Relaxed structures: Co2GeSi

Biaxial strain was applied to Co2GeSi in the (001) plane. Positive strain is tensile. The atoms and the rest of the lattice relaxed, so that the only stress is the imposed one.

Co2GeSi (P21), -1% biaxial strain in the (001) plane, relaxed in PBEsol (GPAW):
{"group": "P2_1", "cell": {"a": 4.44, "b": 4.441, "c": 4.539, "beta": 90.49}, "sites": [["Co", "2a", 0.1472, 0.8584, 0.1023], ["Co", "2a", 0.361, 0.1432, 0.6139], ["Ge", "2a", 0.1592, 0.6562, 0.5936], ["Si", "2a", 0.3442, 0.3423, 0.087]]}

Co2GeSi (P21), -0.5% biaxial strain in the (001) plane, relaxed in PBEsol (GPAW):
{"group": "P2_1", "cell": {"a": 4.462, "b": 4.464, "c": 4.517, "beta": 90.51}, "sites": [["Co", "2a", 0.1469, 0.8588, 0.1025], ["Co", "2a", 0.3613, 0.143, 0.6137], ["Ge", "2a", 0.1594, 0.6565, 0.5937], ["Si", "2a", 0.3441, 0.3417, 0.0875]]}

Co2GeSi (P21), +0.5% biaxial strain in the (001) plane, relaxed in PBEsol (GPAW):
{"group": "P2_1", "cell": {"a": 4.476, "b": 4.509, "c": 4.507, "beta": 90.56}, "sites": [["Co", "2a", 0.1028, 0.6402, 0.1459], ["Co", "2a", 0.3867, 0.8574, 0.6377], ["Ge", "2a", 0.4061, 0.3428, 0.8402], ["Si", "2a", 0.0886, 0.1595, 0.3438]]}

Co2GeSi (P21), +1% biaxial strain in the (001) plane, other dimensions held, relaxed in PBEsol (GPAW):
{"group": "P2_1", "cell": {"a": 4.496, "b": 4.531, "c": 4.53, "beta": 90.54}, "sites": [["Co", "2a", 0.1035, 0.6393, 0.145], ["Co", "2a", 0.3855, 0.8583, 0.6367], ["Ge", "2a", 0.4062, 0.3425, 0.8399], ["Si", "2a", 0.0883, 0.1599, 0.3436]]}
